Computed properties of TaW2MoSi8 (Cmmm)

This crystal was built from NbW2MoSi8 (Cmmm; itself made from WMoSi4 by substitution) by replacing Nb by Ta.

How was it computed?
Structure relaxed by r2SCAN in our DFT code. Relaxed separately: the hybrid HSE06 (our DFT code).

Computing times, on virtual CPUs of a shared AMD EPYC server
Method | k-points | One run
r2SCAN (our DFT code) | 5×5×9 | 51 s on 1 CPU
MS0 (VASP) | 5×5×9 | not given
r2SCAN+SOC (our DFT code) | 5×5×9 | 1.7 min on 1 CPU
HSE06 (our DFT code) | 5×5×9 | 37 s on 6 CPUs
HISS (our DFT code) | 5×5×9 | 69 s on 4 CPUs
PBEsol+DMFT (w2dynamics) | 10×6×6 | not given
One run is the wall time to compute the 12-atom cell from scratch, at fixed geometry with those k-points, plus any analysis of its bands, orbitals and charges, which differs between methods. DMFT's k-points and times are for primitive cells, which can have fewer atoms, and one run covers its bands and all the iterations of its loop.

The resistivity is only the part that phonons cause in a perfect, ordered crystal, by the Boltzmann equation with harmonic phonons and no thermal expansion. In tests, half of 74 compounds measured 1.1 to 2 times r2SCAN's value, or 1.2 to 2.1 times PBEsol's, in part from their defects. A quarter measured more, carbides often several times as much, and a few about a third less than was computed. Spin-orbit coupling is left out, and can matter with Ta or W: in tests with Ta, W, Re, Ir and Pt, leaving it out put the resistivity 4 to 36% low. The mean over directions is the inverse of the mean conductivity, and is near a polycrystal's value. HSE06 tends to make a metal's bands too wide and its moments too large, so a GGA is often nearer to measurement.

What does the calculation predict?
Property | Method and value
Formation energy (eV/atom) | r2SCAN gives −0.364, HSE06 gives −0.425
Volume per atom (Å³) | r2SCAN gives 13.65, HSE06 gives 13.59
Resistivity from phonons at 300 K (mean over directions), in μΩ cm | r2SCAN gives 25.7

It has no band gap in r2SCAN, and the states at the Fermi level are mainly W d, Ta d and Mo d. It has none in HSE06 or HISS either. MS0 in the program VASP disagrees on the formation energy, giving −0.193 eV/atom. Dynamical mean-field theory (PBEsol+DMFT in w2dynamics; U = 3.2 eV and J = 0.53 eV on Mo d) describes the paramagnet at 600 K. Such results depend on U and J. The paramagnet is a Fermi liquid. It has a mass enhancement of 1.0 and no large unscreened d moment.

What is known of its stability?
At 0 K, r2SCAN finds no imaginary vibration in a supercell of 192 atoms.

Where are the atoms?
The crystal is orthorhombic (Cmmm). Its primitive cell in extended XYZ format, in Å:
12
Lattice="3.2238 -7.8955 0 3.2238 7.8955 0 0 0 3.2184" pbc="T T T"
Si 1.584 -1.321 1.609
Si 3.224 2.646 0
Si 3.224 5.244 0
Si 4.863 1.321 1.609
Si 4.863 -1.321 1.609
Si 3.224 -5.244 0
Si 3.224 -2.646 0
Si 1.584 1.321 1.609
Ta 3.224 0 0
Mo 0 0 0
W 1.612 -3.948 1.609
W 1.612 3.948 1.609